Relaxed structures: Ga8PAs7

In Ga8PAs7, one Ga atom in 16 (next to 3 As and 1 P) was replaced by Ge or Sn. All runs used one cell of 32 atoms, in which the atoms and the lattice relaxed.

Ga8PAs7 (I-42m), relaxed in r2SCAN (our DFT code):
{"group": "I-42m", "cell": {"a": 5.644, "c": 22.517}, "sites": [["As", "2a", 0, 0, 0], ["As", "4e", 0, 0, 0.2509], ["As", "8h", 0, 0.5, 0.1239], ["Ga", "8i", 0.2445, 0.2445, 0.4391], ["Ga", "8i", 0.2477, 0.2477, 0.1869], ["P", "2b", 0, 0, 0.5]]}

Ga8PAs7 (I-42m), relaxed in PBEsol (our DFT code):
{"group": "I-42m", "cell": {"a": 5.637, "c": 22.465}, "sites": [["As", "2b", 0, 0, 0.5], ["As", "4e", 0, 0, 0.2489], ["As", "8h", 0, 0.5, 0.1239], ["Ga", "8i", 0.2442, 0.2442, 0.9392], ["Ga", "8i", 0.2474, 0.2474, 0.6869], ["P", "2a", 0, 0, 0]]}

Ga8PAs7 (I-42m), relaxed in r2SCAN+SOC (our DFT code):
{"group": "I-42m", "cell": {"a": 5.643, "c": 22.516}, "sites": [["As", "2a", 0, 0, 0], ["As", "4e", 0, 0, 0.2509], ["As", "8h", 0, 0.5, 0.1239], ["Ga", "8i", 0.2445, 0.2445, 0.4391], ["Ga", "8i", 0.2477, 0.2477, 0.1869], ["P", "2b", 0, 0, 0.5]]}

Ga8PAs7 (I-42m), relaxed in HSE06 (our DFT code):
{"group": "I-42m", "cell": {"a": 5.656, "c": 22.615}, "sites": [["As", "2b", 0, 0, 0.5], ["As", "4e", 0, 0, 0.2491], ["As", "8h", 0, 0.5, 0.1239], ["Ga", "8i", 0.2445, 0.2445, 0.9392], ["Ga", "8i", 0.2478, 0.2478, 0.6869], ["P", "2a", 0, 0, 0]]}

Ga8PAs7 (I-42m), relaxed in LDA (CP2K):
{"group": "I-42m", "cell": {"a": 5.6, "c": 22.318}, "sites": [["As", "2a", 0, 0, 0], ["As", "4e", 0, 0, 0.2512], ["As", "8h", 0, 0.5, 0.1239], ["Ga", "8i", 0.2442, 0.2442, 0.4392], ["Ga", "8i", 0.2472, 0.2472, 0.1869], ["P", "2b", 0, 0, 0.5]]}

Ge substituting for Ga (next to 3 As and 1 P) in Ga8PAs7 (I-42m), 1 in 16, relaxed in r2SCAN (our DFT code):
32
Lattice="-5.663 5.663 0 -5.6783 -5.6783 0.0004 2.8387 2.8387 11.2688" pbc="T T T"
Ga -4.227 -4.227 1.346
Ge -7.119 -1.457 1.355
Ga -1.45 -1.45 1.372
Ga -4.215 1.448 1.388
As -5.652 -2.868 2.81
As -8.531 0.011 2.81
As -2.834 -0.006 2.793
As -5.669 2.829 2.793
Ga -4.26 -1.402 4.221
Ga -7.065 1.403 4.221
Ga -1.413 1.393 4.222
Ga -4.27 4.25 4.222
As -2.837 -2.837 5.616
As -2.831 2.832 5.618
As -5.673 -0.01 5.659
As -0.003 -0.003 5.66
Ga 1.433 1.433 7.045
Ga -1.433 -1.433 7.064
Ga -4.239 1.424 7.056
Ga -1.425 4.238 7.059
As -2.84 -0.002 8.484
As -5.665 2.823 8.484
As 0.006 2.832 8.47
As -2.831 5.669 8.47
Ga -4.287 -1.401 9.891
Ga -7.064 1.376 9.891
Ga -1.377 1.382 9.888
Ga -4.281 4.286 9.888
P 0.004 0.004 11.267
As 2.835 2.835 11.267
As -2.793 2.87 11.256
P -0.027 5.636 11.259

Ge substituting for Ga (next to 3 As and 1 P) in Ga8PAs7 (I-42m), 1 in 16, relaxed in PBEsol (our DFT code):
32
Lattice="-5.6579 5.6579 0 -5.6688 -5.6688 0.0014 2.833 2.833 11.2468" pbc="T T T"
Ga -4.219 -4.219 1.334
Ge -7.11 -1.452 1.365
Ga -1.45 -1.45 1.367
Ga -4.209 1.449 1.389
As -5.644 -2.864 2.802
As -8.522 0.014 2.802
As -2.83 -0.007 2.787
As -5.665 2.828 2.787
Ga -4.258 -1.396 4.212
Ga -7.054 1.4 4.212
Ga -1.412 1.389 4.214
Ga -4.268 4.246 4.214
As -2.838 -2.838 5.6
As -2.827 2.831 5.604
As -5.667 -0.01 5.653
As 0.001 0.001 5.653
Ga -1.434 -1.434 7.041
Ga -4.232 1.425 7.04
Ga 1.432 1.432 7.043
Ga -1.427 4.231 7.049
As -2.836 -0.004 8.46
As -5.662 2.822 8.46
As 0.001 2.832 8.463
As -2.826 5.659 8.463
Ga -4.277 -1.391 9.874
Ga -7.049 1.381 9.874
Ga -1.378 1.371 9.868
Ga -4.287 4.28 9.868
P 0.003 0.003 11.244
As 2.828 2.828 11.244
As -2.802 2.856 11.233
P -0.017 5.641 11.241

Ge substituting for Ga (next to 3 As and 1 P) in Ga8PAs7 (I-42m), 1 in 16, relaxed in r2SCAN+SOC (our DFT code):
32
Lattice="-5.6627 5.6627 0 -5.6778 -5.6778 0.0003 2.8386 2.8386 11.2672" pbc="T T T"
Ga -4.227 -4.227 1.346
Ge -7.119 -1.456 1.352
Ga -1.45 -1.45 1.372
Ga -4.215 1.448 1.389
As -5.652 -2.867 2.81
As -8.529 0.01 2.81
As -2.834 -0.006 2.793
As -5.668 2.829 2.793
Ga -4.26 -1.402 4.22
Ga -7.064 1.403 4.22
Ga -1.413 1.393 4.221
Ga -4.27 4.25 4.221
As -2.836 -2.836 5.615
As -2.83 2.832 5.617
As -5.672 -0.01 5.658
As -0.003 -0.003 5.658
Ga 1.433 1.433 7.043
Ga -1.433 -1.433 7.064
Ga -4.239 1.424 7.056
Ga -1.425 4.238 7.058
As -2.84 -0.002 8.483
As -5.665 2.823 8.483
As 0.006 2.832 8.468
As -2.831 5.669 8.468
Ga -4.287 -1.401 9.89
Ga -7.064 1.376 9.89
Ga -1.376 1.382 9.886
Ga -4.281 4.286 9.886
P 0.004 0.004 11.265
As 2.835 2.835 11.266
As -2.792 2.871 11.254
P -0.028 5.634 11.257

Ge substituting for Ga (next to 3 As and 1 P) in Ga8PAs7 (I-42m), 1 in 16, relaxed in HSE06 (our DFT code):
32
Lattice="-5.6757 5.6757 0 -5.6857 -5.6857 -0.0006 2.8435 2.8435 11.311" pbc="T T T"
Ga -4.231 -4.231 1.35
Ge -7.133 -1.458 1.362
Ga -1.452 -1.452 1.376
Ga -4.223 1.452 1.394
As -5.661 -2.869 2.815
As -8.545 0.015 2.815
As -2.838 -0.004 2.802
As -5.68 2.837 2.802
Ga -4.266 -1.403 4.235
Ga -7.079 1.41 4.235
Ga -1.415 1.396 4.237
Ga -4.28 4.261 4.237
As -2.839 -2.839 5.638
As -2.836 2.84 5.637
As -5.682 -0.006 5.677
As -0.004 -0.004 5.681
Ga -1.435 -1.435 7.095
Ga -4.246 1.43 7.082
Ga 1.435 1.435 7.071
Ga -1.429 4.247 7.085
As -2.845 0.001 8.515
As -5.675 2.831 8.515
As 0.005 2.838 8.501
As -2.837 5.681 8.501
Ga -4.294 -1.4 9.928
Ga -7.075 1.382 9.928
Ga -1.38 1.387 9.926
Ga -4.289 4.295 9.926
P 0.005 0.005 11.307
As 2.84 2.84 11.308
As -2.802 2.873 11.302
P -0.025 5.65 11.303

Ge substituting for Ga (next to 3 As and 1 P) in Ga8PAs7 (I-42m), 1 in 16, relaxed in LDA (CP2K):
32
Lattice="-5.62 5.62 0 -5.6311 -5.6311 0.0015 2.814 2.814 11.1689" pbc="T T T"
P -2.826 2.794 -0.001
Ga -4.191 -4.191 1.323
Ge -7.061 -1.441 1.358
Ga -1.441 -1.441 1.358
Ga -4.18 1.44 1.378
As -5.608 -2.843 2.779
As -8.463 0.012 2.779
As -2.811 -0.007 2.769
As -5.627 2.809 2.769
Ga -4.231 -1.387 4.182
Ga -7.007 1.389 4.182
Ga -1.402 1.383 4.183
Ga -4.237 4.218 4.183
As -2.821 -2.821 5.561
As -5.63 -0.01 5.614
As 0.003 0.003 5.611
As -2.809 2.811 5.566
Ga -1.423 -1.423 6.988
Ga -4.205 1.415 6.992
Ga 1.423 1.423 6.998
Ga -1.418 4.202 7
As -2.816 -0.005 8.4
As -5.625 2.804 8.4
As 0 2.813 8.407
As -2.807 5.62 8.407
Ga -4.248 -1.381 9.807
Ga -7.001 1.372 9.807
Ga -1.371 1.362 9.801
Ga -4.259 4.249 9.801
P 0.003 0.003 11.165
As -2.787 2.833 11.159
As 2.808 2.808 11.166

Sn substituting for Ga (next to 3 As and 1 P) in Ga8PAs7 (I-42m), 1 in 16, relaxed in r2SCAN (our DFT code):
32
Lattice="-5.6929 5.6929 0 -5.699 -5.699 -0.0031 2.8526 2.8526 11.3472" pbc="T T T"
Ga -4.241 -4.241 1.346
Sn -7.146 -1.453 1.379
Ga -1.455 -1.455 1.378
Ga -4.239 1.454 1.403
As -2.844 -0.003 2.807
As -5.696 2.849 2.807
As -5.609 -2.934 2.911
As -8.626 0.084 2.911
Ga -4.247 -1.392 4.278
Ga -7.085 1.446 4.278
Ga -1.429 1.375 4.278
Ga -4.318 4.264 4.278
As -2.828 -2.828 5.677
As -5.692 0.001 5.7
As -0.017 -0.017 5.718
As -2.846 2.847 5.659
Ga -1.436 -1.436 7.142
Ga -4.256 1.437 7.108
Ga 1.439 1.439 7.068
Ga -1.433 4.26 7.1
As -2.853 0.005 8.544
As -5.688 2.84 8.544
As 0.014 2.836 8.497
As -2.857 5.707 8.497
Ga -4.299 -1.428 9.926
Ga -7.121 1.394 9.926
Ga -1.356 1.382 9.927
Ga -4.311 4.337 9.927
As -2.753 2.94 11.247
P 0.01 0.01 11.342
As 2.847 2.847 11.343
P -0.081 5.611 11.256

Sn substituting for Ga (next to 3 As and 1 P) in Ga8PAs7 (I-42m), 1 in 16, relaxed in PBEsol (our DFT code):
32
Lattice="-5.6872 5.6872 0 -5.6906 -5.6906 -0.0021 2.8474 2.8474 11.3196" pbc="T T T"
Ga -4.234 -4.234 1.333
Ga -1.454 -1.454 1.373
Sn -7.135 -1.448 1.381
Ga -4.232 1.455 1.403
As -2.84 -0.004 2.799
As -5.691 2.847 2.799
As -5.599 -2.932 2.904
As -8.619 0.088 2.904
Ga -4.245 -1.386 4.268
Ga -7.073 1.443 4.268
Ga -1.429 1.372 4.268
Ga -4.315 4.258 4.268
As -2.843 2.844 5.642
As -2.827 -2.827 5.658
As -5.687 0 5.692
As -0.016 -0.016 5.707
Ga -1.437 -1.437 7.122
Ga -4.25 1.437 7.089
Ga 1.438 1.438 7.055
Ga -1.435 4.252 7.086
As -2.851 0.004 8.521
As -5.683 2.836 8.521
As 0.011 2.834 8.481
As -2.854 5.698 8.481
Ga -4.292 -1.423 9.906
Ga -7.11 1.395 9.906
Ga -1.355 1.374 9.904
Ga -4.313 4.332 9.904
As -2.753 2.934 11.218
P -0.078 5.609 11.232
P 0.01 0.01 11.314
As 2.841 2.841 11.314

Sn substituting for Ga (next to 3 As and 1 P) in Ga8PAs7 (I-42m), 1 in 16, relaxed in r2SCAN+SOC (our DFT code):
32
Lattice="-5.6925 5.6925 0 -5.6987 -5.6987 -0.0031 2.8524 2.8524 11.3465" pbc="T T T"
Ga -4.241 -4.241 1.345
Sn -7.146 -1.453 1.378
Ga -1.455 -1.455 1.378
Ga -4.239 1.454 1.403
As -2.844 -0.003 2.807
As -5.695 2.849 2.807
As -5.609 -2.933 2.911
As -8.626 0.084 2.911
Ga -4.246 -1.392 4.278
Ga -7.085 1.446 4.278
Ga -1.429 1.375 4.278
Ga -4.317 4.263 4.278
As -2.828 -2.828 5.677
As -5.692 0.001 5.699
As -0.017 -0.017 5.718
As -2.846 2.847 5.658
Ga -1.436 -1.436 7.141
Ga -4.256 1.437 7.108
Ga 1.439 1.439 7.067
Ga -1.433 4.26 7.1
As -2.853 0.005 8.544
As -5.688 2.84 8.544
As 0.014 2.836 8.496
As -2.857 5.706 8.496
Ga -4.299 -1.428 9.926
Ga -7.121 1.394 9.926
Ga -1.356 1.382 9.926
Ga -4.31 4.337 9.926
As -2.753 2.939 11.247
P 0.01 0.01 11.342
As 2.847 2.847 11.342
P -0.081 5.611 11.255

Sn substituting for Ga (next to 3 As and 1 P) in Ga8PAs7 (I-42m), 1 in 16, relaxed in HSE06 (our DFT code):
32
Lattice="-5.7022 5.7022 0 -5.7127 -5.7127 -0.005 2.8613 2.8613 11.3763" pbc="T T T"
Ga -4.25 -4.25 1.345
Sn -7.164 -1.462 1.376
Ga -1.459 -1.459 1.379
Ga -4.246 1.457 1.407
As -2.848 -0.004 2.813
As -5.706 2.854 2.813
As -5.622 -2.939 2.912
As -8.641 0.081 2.912
Ga -4.255 -1.396 4.286
Ga -7.099 1.447 4.286
Ga -1.431 1.379 4.286
Ga -4.324 4.271 4.286
As -2.832 -2.832 5.69
As -5.701 0.001 5.712
As -0.017 -0.017 5.731
As -2.851 2.851 5.671
Ga -4.263 1.439 7.127
Ga 1.443 1.443 7.083
Ga -1.433 4.269 7.115
Ga -1.438 -1.438 7.164
As 0.015 2.843 8.518
As -2.859 5.717 8.518
As -2.858 0.007 8.57
As -5.696 2.844 8.57
Ga -4.31 -1.432 9.951
Ga -7.134 1.392 9.951
Ga -1.357 1.388 9.955
Ga -4.314 4.345 9.955
As -2.756 2.947 11.284
P -0.078 5.624 11.289
P 0.012 0.012 11.369
As 2.856 2.856 11.371

Sn substituting for Ga (next to 3 As and 1 P) in Ga8PAs7 (I-42m), 1 in 16, relaxed in LDA (CP2K):
32
Lattice="-5.6483 5.6483 0 -5.651 -5.651 -0.0015 2.827 2.827 11.2402" pbc="T T T"
Ga -4.205 -4.205 1.321
Sn -7.082 -1.433 1.375
Ga -1.445 -1.445 1.364
Ga -4.202 1.447 1.394
As -2.821 -0.006 2.781
As -5.654 2.827 2.781
As -5.568 -2.907 2.876
As -8.555 0.081 2.876
Ga -4.22 -1.377 4.236
Ga -7.025 1.428 4.236
Ga -1.421 1.364 4.236
Ga -4.284 4.228 4.236
As -2.811 -2.811 5.615
As -2.824 2.824 5.604
As -5.649 -0.001 5.653
As -0.012 -0.012 5.664
Ga -4.222 1.427 7.04
Ga 1.429 1.429 7.012
Ga -1.427 4.222 7.039
Ga -1.426 -1.426 7.064
As 0.008 2.816 8.427
As -2.833 5.657 8.427
As -2.83 0.002 8.458
As -5.646 2.818 8.458
Ga -4.261 -1.409 9.839
Ga -7.057 1.387 9.839
Ga -1.349 1.362 9.836
Ga -4.286 4.299 9.836
As -2.74 2.908 11.145
P 0.009 0.009 11.234
As 2.819 2.819 11.234
P -0.069 5.58 11.162
